Relaxed structures: GeTe

Biaxial strain was applied to GeTe in the (11-20) plane. Positive strain is tensile. The atoms and the rest of the lattice relaxed, so that the only stress is the imposed one.

GeTe (R3m), relaxed in RPBE (GPAW):
{"group": "R3m", "cell": {"a": 4.251, "c": 11.256}, "sites": [["Ge", "3a", 0, 0, 0.9922], ["Te", "3a", 0, 0, 0.5288]]}

GeTe (R3m), relaxed in LDA (SIESTA):
{"group": "R3m", "cell": {"a": 4.174, "c": 10.489}, "sites": [["Ge", "3a", 0, 0, 0.9988], ["Te", "3a", 0, 0, 0.5222]]}

GeTe (R3m), +1% biaxial strain in the (11-20) plane, relaxed in PBEsol (Quantum ESPRESSO):
{"group": "Cm", "cell": {"a": 7.277, "b": 4.141, "c": 4.279, "beta": 124.53}, "sites": [["Ge", "2a", 0.0027, 0, 0.007], ["Te", "2a", 0.4763, 0, 0.43]]}

GeTe (R3m), +1% biaxial strain in the (11-20) plane, relaxed in RPBE (GPAW):
{"group": "Cm", "cell": {"a": 7.438, "b": 4.235, "c": 4.528, "beta": 123.19}, "sites": [["Ge", "2a", 0.0093, 0, 0.0262], ["Te", "2a", 0.4697, 0, 0.4108]]}

GeTe (R3m), +1% biaxial strain in the (11-20) plane, relaxed in LDA (SIESTA):
{"group": "Cm", "cell": {"a": 7.302, "b": 4.154, "c": 4.289, "beta": 124.57}, "sites": [["Ge", "2a", 0.0028, 0, 0.0066], ["Te", "2a", 0.4762, 0, 0.4304]]}

GeTe (R3m), +2% biaxial strain in the (11-20) plane, relaxed in PBEsol (Quantum ESPRESSO):
{"group": "Cm", "cell": {"a": 7.349, "b": 4.126, "c": 4.321, "beta": 124.53}, "sites": [["Ge", "2a", 0.0048, 0, 0.0102], ["Te", "2a", 0.4742, 0, 0.4268]]}

GeTe (R3m), +2% biaxial strain in the (11-20) plane, relaxed in RPBE (GPAW):
{"group": "Cm", "cell": {"a": 7.511, "b": 4.22, "c": 4.573, "beta": 123.19}, "sites": [["Ge", "2a", 0.0108, 0, 0.0292], ["Te", "2a", 0.4682, 0, 0.4078]]}

GeTe (R3m), +2% biaxial strain in the (11-20) plane, relaxed in LDA (SIESTA):
{"group": "Cm", "cell": {"a": 7.374, "b": 4.134, "c": 4.332, "beta": 124.57}, "sites": [["Ge", "2a", 0.0044, 0, 0.0095], ["Te", "2a", 0.4746, 0, 0.4275]]}

GeTe (R3m), +3% biaxial strain in the (11-20) plane, relaxed in PBEsol (Quantum ESPRESSO):
{"group": "Cm", "cell": {"a": 7.421, "b": 4.108, "c": 4.364, "beta": 124.53}, "sites": [["Ge", "2a", 0.0062, 0, 0.0133], ["Te", "2a", 0.4728, 0, 0.4237]]}

GeTe (R3m), +3% biaxial strain in the (11-20) plane, relaxed in RPBE (GPAW):
{"group": "Cm", "cell": {"a": 7.585, "b": 4.203, "c": 4.618, "beta": 123.19}, "sites": [["Ge", "2a", 0.0119, 0, 0.0318], ["Te", "2a", 0.4671, 0, 0.4052]]}

GeTe (R3m), +3% biaxial strain in the (11-20) plane, relaxed in r2SCAN (GPAW):
{"group": "Cm", "cell": {"a": 7.454, "b": 4.129, "c": 4.512, "beta": 123.41}, "sites": [["Ge", "2a", 0.0106, 0, 0.0291], ["Te", "2a", 0.4684, 0, 0.4079]]}

GeTe (R3m), +3% biaxial strain in the (11-20) plane, relaxed in LDA (SIESTA):
{"group": "Cm", "cell": {"a": 7.446, "b": 4.115, "c": 4.374, "beta": 124.57}, "sites": [["Ge", "2a", 0.0062, 0, 0.0125], ["Te", "2a", 0.4728, 0, 0.4245]]}

GeTe (R3m), +3% biaxial strain in the (11-20) plane, other dimensions held, relaxed in PBEsol (Quantum ESPRESSO):
{"group": "Cm", "cell": {"a": 7.421, "b": 4.16, "c": 4.364, "beta": 124.53}, "sites": [["Ge", "2a", 0.0059, 0, 0.0142], ["Te", "2a", 0.4731, 0, 0.4228]]}

GeTe (R3m), +3% biaxial strain in the (11-20) plane, other dimensions held, relaxed in RPBE (GPAW):
{"group": "Cm", "cell": {"a": 7.585, "b": 4.252, "c": 4.618, "beta": 123.19}, "sites": [["Ge", "2a", 0.0118, 0, 0.033], ["Te", "2a", 0.4672, 0, 0.404]]}

GeTe (R3m), +3% biaxial strain in the (11-20) plane, other dimensions held, relaxed in LDA (SIESTA):
{"group": "Cm", "cell": {"a": 7.446, "b": 4.174, "c": 4.374, "beta": 124.57}, "sites": [["Ge", "2a", 0.0059, 0, 0.0137], ["Te", "2a", 0.4731, 0, 0.4233]]}
